Computed properties of Ga2B5As2Sb5 (R3m)

Ga2B5As2Sb5 was built from Ga2Al5As2Sb5 (R3m; itself made from AlSb by substitution) by replacing Al by B.

How was it computed?
r2SCAN: meta-GGA DFT (VASP), gave the structure
PBEsol: plane-wave DFT (VASP), relaxed for itself
PET-OMat-S: machine-learned potential, relaxed for itself

Computing times, on virtual CPUs of a shared AMD EPYC server
Method | k-points | One run
r2SCAN (VASP) | 9×9×9 | 3.4 min on 16 CPUs
PBEsol (VASP) | 9×9×9 | 3.4 min on 8 CPUs
HSE06 (VASP) | 5×5×5 | 97 min on 16 CPUs
PET-OMat-S | n/a | under 1 s on 1 CPU
One run is the wall time to compute the 14-atom cell from scratch, at fixed geometry with those k-points, plus any analysis of its bands, orbitals and charges, which differs between methods.

The density of states is a broadened average over interpolated bands, and can be 20% or more from the value at the Fermi level itself.

What does the calculation predict?
Property | r2SCAN | PBEsol | PET-OMat-S
Formation energy (eV/atom) | 0.299 | 0.351 | 0.347
Volume per atom (Å³) | 19.59 | 19.23 | 19.74
Bulk modulus (GPa) | n/a | n/a | 80
Density of states within 0.4 eV of E_F (states/eV per atom) | 0.13 | 0.17 | n/a

It has no band gap in r2SCAN.

What is known of its stability?
At 0 K, PET-OMat-S finds no imaginary vibration in a supercell of 56 atoms. In r2SCAN it is unstable against its elements.

Where are the atoms?
data_Ga2B5As2Sb5
_symmetry_space_group_name_H-M 'R3m'
_symmetry_Int_Tables_number 160
_cell_length_a 3.779
_cell_length_b 3.779
_cell_length_c 66.525
_cell_angle_alpha 90
_cell_angle_beta 90
_cell_angle_gamma 120
loop_
_atom_site_label
_atom_site_fract_x
_atom_site_fract_y
_atom_site_fract_z
B1 0 0 0.2811
B2 0 0 0.5691
B3 0 0 0.8569
B4 0 0 0.1497
B5 0 0 0.713
Ga1 0 0 0.0007
Ga2 0 0 0.4325
As1 0 0 0.1809
As2 0 0 0.0371
Sb1 0 0 0.3154
Sb2 0 0 0.6033
Sb3 0 0 0.8912
Sb4 0 0 0.4719
Sb5 0 0 0.7472